Relaxed structures: Ti2Ru3IrAl2

In Ti2Ru3IrAl2, every Ir atom was replaced by Rh, Ag or Pt. Each began in the structure of Ti2Ru3IrAl2, and the atoms and the lattice relaxed within its symmetry.

Ti2Ru3IrAl2 (P4/mmm), relaxed in LDA (VASP):
{"group": "P4/mmm", "cell": {"a": 2.998, "c": 11.962}, "sites": [["Al", "2g", 0, 0, 0.1261], ["Ir", "1c", 0.5, 0.5, 0], ["Ru", "1d", 0.5, 0.5, 0.5], ["Ru", "2h", 0.5, 0.5, 0.2494], ["Ti", "2g", 0, 0, 0.3714]]}

Ti2Ru3IrAl2 (P4/mmm), relaxed in OFR2 (VASP):
{"group": "P4/mmm", "cell": {"a": 3.022, "c": 12.051}, "sites": [["Al", "2g", 0, 0, 0.1254], ["Ir", "1c", 0.5, 0.5, 0], ["Ru", "1d", 0.5, 0.5, 0.5], ["Ru", "2h", 0.5, 0.5, 0.2483], ["Ti", "2g", 0, 0, 0.3709]]}

Ti2Ru3IrAl2 (P4/mmm), relaxed in r2SCAN+SOC (our DFT code):
{"group": "P4/mmm", "cell": {"a": 3.031, "c": 12.086}, "sites": [["Al", "2g", 0, 0, 0.1251], ["Ir", "1c", 0.5, 0.5, 0], ["Ru", "1d", 0.5, 0.5, 0.5], ["Ru", "2h", 0.5, 0.5, 0.2482], ["Ti", "2g", 0, 0, 0.3707]]}

Ti2Ru3IrAl2 (P4/mmm), relaxed in HSE12s+SOC (our DFT code):
{"group": "P4/mmm", "cell": {"a": 3.013, "c": 12.012}, "sites": [["Al", "2g", 0, 0, 0.1259], ["Ir", "1c", 0.5, 0.5, 0], ["Ru", "1d", 0.5, 0.5, 0.5], ["Ru", "2h", 0.5, 0.5, 0.2485], ["Ti", "2g", 0, 0, 0.3709]]}

Ti2Ru3IrAl2 (P4/mmm), relaxed in optB88-vdW (SIESTA):
{"group": "P4/mmm", "cell": {"a": 3.055, "c": 12.196}, "sites": [["Al", "2g", 0, 0, 0.1256], ["Ir", "1c", 0.5, 0.5, 0], ["Ru", "1d", 0.5, 0.5, 0.5], ["Ru", "2h", 0.5, 0.5, 0.2496], ["Ti", "2g", 0, 0, 0.3713]]}

Ti2Ru3RhAl2 (P4/mmm), relaxed in r2SCAN (our DFT code):
{"group": "P4/mmm", "cell": {"a": 3.031, "c": 12.058}, "sites": [["Al", "2g", 0, 0, 0.1244], ["Rh", "1c", 0.5, 0.5, 0], ["Ru", "1d", 0.5, 0.5, 0.5], ["Ru", "2h", 0.5, 0.5, 0.2475], ["Ti", "2g", 0, 0, 0.3705]]}

Ti2Ru3RhAl2 (P4/mmm), relaxed in PBEsol (our DFT code):
{"group": "P4/mmm", "cell": {"a": 3.017, "c": 12.004}, "sites": [["Al", "2g", 0, 0, 0.1247], ["Rh", "1c", 0.5, 0.5, 0], ["Ru", "1d", 0.5, 0.5, 0.5], ["Ru", "2h", 0.5, 0.5, 0.2481], ["Ti", "2g", 0, 0, 0.3708]]}

Ti2Ru3RhAl2 (P4/mmm), relaxed in LDA (VASP):
{"group": "P4/mmm", "cell": {"a": 2.996, "c": 11.92}, "sites": [["Al", "2g", 0, 0, 0.1246], ["Rh", "1c", 0.5, 0.5, 0], ["Ru", "1d", 0.5, 0.5, 0.5], ["Ru", "2h", 0.5, 0.5, 0.2484], ["Ti", "2g", 0, 0, 0.3709]]}

Ti2Ru3RhAl2 (P4/mmm), relaxed in r2SCAN+SOC (our DFT code):
{"group": "P4/mmm", "cell": {"a": 3.032, "c": 12.06}, "sites": [["Al", "2g", 0, 0, 0.1244], ["Rh", "1c", 0.5, 0.5, 0], ["Ru", "1d", 0.5, 0.5, 0.5], ["Ru", "2h", 0.5, 0.5, 0.2476], ["Ti", "2g", 0, 0, 0.3705]]}

Ti2Ru3RhAl2 (P4/mmm), relaxed in HSE06 (our DFT code):
{"group": "P4/mmm", "cell": {"a": 3.022, "c": 12.005}, "sites": [["Al", "2g", 0, 0, 0.1249], ["Rh", "1c", 0.5, 0.5, 0], ["Ru", "1d", 0.5, 0.5, 0.5], ["Ru", "2h", 0.5, 0.5, 0.248], ["Ti", "2g", 0, 0, 0.3706]]}

Ti2Ru3AgAl2 (P4/mmm), relaxed in PBEsol (our DFT code):
{"group": "P4/mmm", "cell": {"a": 3.067, "c": 12.116}, "sites": [["Ag", "1c", 0.5, 0.5, 0], ["Al", "2g", 0, 0, 0.138], ["Ru", "1d", 0.5, 0.5, 0.5], ["Ru", "2h", 0.5, 0.5, 0.2508], ["Ti", "2g", 0, 0, 0.3744]]}

Ti2Ru3AgAl2 (P4/mmm), relaxed in LDA (VASP):
{"group": "P4/mmm", "cell": {"a": 3.046, "c": 12.008}, "sites": [["Ag", "1c", 0.5, 0.5, 0], ["Al", "2g", 0, 0, 0.1373], ["Ru", "1d", 0.5, 0.5, 0.5], ["Ru", "2h", 0.5, 0.5, 0.2506], ["Ti", "2g", 0, 0, 0.3743]]}

Ti2Ru3AgAl2 (P4/mmm), relaxed in r2SCAN+SOC (our DFT code):
{"group": "P4/mmm", "cell": {"a": 3.084, "c": 12.179}, "sites": [["Ag", "1c", 0.5, 0.5, 0], ["Al", "2g", 0, 0, 0.1382], ["Ru", "1d", 0.5, 0.5, 0.5], ["Ru", "2h", 0.5, 0.5, 0.2502], ["Ti", "2g", 0, 0, 0.374]]}

Ti2Ru3AgAl2 (P4/mmm), relaxed in HSE06 (our DFT code):
{"group": "P4/mmm", "cell": {"a": 3.076, "c": 12.159}, "sites": [["Ag", "1c", 0.5, 0.5, 0], ["Al", "2g", 0, 0, 0.1399], ["Ru", "1d", 0.5, 0.5, 0.5], ["Ru", "2h", 0.5, 0.5, 0.2509], ["Ti", "2g", 0, 0, 0.3744]]}

Ti2Ru3PtAl2 (P4/mmm), relaxed in PBEsol (our DFT code):
{"group": "P4/mmm", "cell": {"a": 3.045, "c": 11.99}, "sites": [["Al", "2g", 0, 0, 0.1297], ["Pt", "1c", 0.5, 0.5, 0], ["Ru", "1d", 0.5, 0.5, 0.5], ["Ru", "2h", 0.5, 0.5, 0.2481], ["Ti", "2g", 0, 0, 0.372]]}

Ti2Ru3PtAl2 (P4/mmm), relaxed in LDA (VASP):
{"group": "P4/mmm", "cell": {"a": 3.025, "c": 11.914}, "sites": [["Al", "2g", 0, 0, 0.1299], ["Pt", "1c", 0.5, 0.5, 0], ["Ru", "1d", 0.5, 0.5, 0.5], ["Ru", "2h", 0.5, 0.5, 0.2486], ["Ti", "2g", 0, 0, 0.3722]]}

Ti2Ru3PtAl2 (P4/mmm), relaxed in OFR2 (VASP):
{"group": "P4/mmm", "cell": {"a": 3.05, "c": 11.998}, "sites": [["Al", "2g", 0, 0, 0.1291], ["Pt", "1c", 0.5, 0.5, 0], ["Ru", "1d", 0.5, 0.5, 0.5], ["Ru", "2h", 0.5, 0.5, 0.2474], ["Ti", "2g", 0, 0, 0.3716]]}

Ti2Ru3PtAl2 (P4/mmm), relaxed in r2SCAN+SOC (our DFT code):
{"group": "P4/mmm", "cell": {"a": 3.059, "c": 12.036}, "sites": [["Al", "2g", 0, 0, 0.1289], ["Pt", "1c", 0.5, 0.5, 0], ["Ru", "1d", 0.5, 0.5, 0.5], ["Ru", "2h", 0.5, 0.5, 0.2472], ["Ti", "2g", 0, 0, 0.3715]]}

Ti2Ru3PtAl2 (P4/mmm), relaxed in HSE06 (our DFT code):
{"group": "P4/mmm", "cell": {"a": 3.048, "c": 12.007}, "sites": [["Al", "2g", 0, 0, 0.1299], ["Pt", "1c", 0.5, 0.5, 0], ["Ru", "1d", 0.5, 0.5, 0.5], ["Ru", "2h", 0.5, 0.5, 0.2474], ["Ti", "2g", 0, 0, 0.3715]]}

Ti2Ru3PtAl2 (P4/mmm), relaxed in HSE12s+SOC (our DFT code):
{"group": "P4/mmm", "cell": {"a": 3.042, "c": 11.972}, "sites": [["Al", "2g", 0, 0, 0.1298], ["Pt", "1c", 0.5, 0.5, 0], ["Ru", "1d", 0.5, 0.5, 0.5], ["Ru", "2h", 0.5, 0.5, 0.2473], ["Ti", "2g", 0, 0, 0.3714]]}

Ti2Ru3PtAl2 (P4/mmm), relaxed in optB88-vdW (SIESTA):
{"group": "P4/mmm", "cell": {"a": 3.086, "c": 12.145}, "sites": [["Al", "2g", 0, 0, 0.1294], ["Pt", "1c", 0.5, 0.5, 0], ["Ru", "1d", 0.5, 0.5, 0.5], ["Ru", "2h", 0.5, 0.5, 0.2489], ["Ti", "2g", 0, 0, 0.3721]]}
